Relaxed structures: PbSi3C

Hydrostatic pressure was applied to PbSi3C. The atoms and the lattice relaxed at each pressure.

PbSi3C (C2/m), unstable to distortion according to a learned potential, relaxed in rev-vdW-DF2 (VASP):
{"group": "C2/m", "cell": {"a": 11.182, "b": 3.113, "c": 11.915, "beta": 116.86}, "sites": [["C", "4i", 0.0629, 0, 0.0658], ["Pb", "4i", 0.1799, 0, 0.5972], ["Si", "4i", 0.0699, 0.5, 0.7419], ["Si", "4i", 0.0864, 0.5, 0.1717], ["Si", "4i", 0.2365, 0, 0.0697]]}

PbSi3C (C2/m), at 2 GPa, relaxed in rev-vdW-DF2 (VASP):
{"group": "C2/m", "cell": {"a": 11.126, "b": 3.086, "c": 11.696, "beta": 117.21}, "sites": [["C", "4i", 0.0634, 0, 0.067], ["Pb", "4i", 0.1773, 0, 0.5905], ["Si", "4i", 0.067, 0.5, 0.7366], ["Si", "4i", 0.0877, 0.5, 0.1749], ["Si", "4i", 0.2375, 0, 0.0716]]}

PbSi3C (C2/m), at 4 GPa, relaxed in rev-vdW-DF2 (VASP):
{"group": "C2/m", "cell": {"a": 11.076, "b": 3.063, "c": 11.54, "beta": 117.43}, "sites": [["C", "4i", 0.0638, 0, 0.0679], ["Pb", "4i", 0.1756, 0, 0.5861], ["Si", "4i", 0.0652, 0.5, 0.7329], ["Si", "4i", 0.0885, 0.5, 0.1772], ["Si", "4i", 0.2383, 0, 0.0729]]}

PbSi3C (C2/m), at 8 GPa, relaxed in rev-vdW-DF2 (VASP):
{"group": "C2/m", "cell": {"a": 10.988, "b": 3.022, "c": 11.302, "beta": 117.73}, "sites": [["C", "4i", 0.0643, 0, 0.069], ["Pb", "4i", 0.1732, 0, 0.5802], ["Si", "4i", 0.0625, 0.5, 0.7276], ["Si", "4i", 0.0896, 0.5, 0.1805], ["Si", "4i", 0.2394, 0, 0.0748]]}
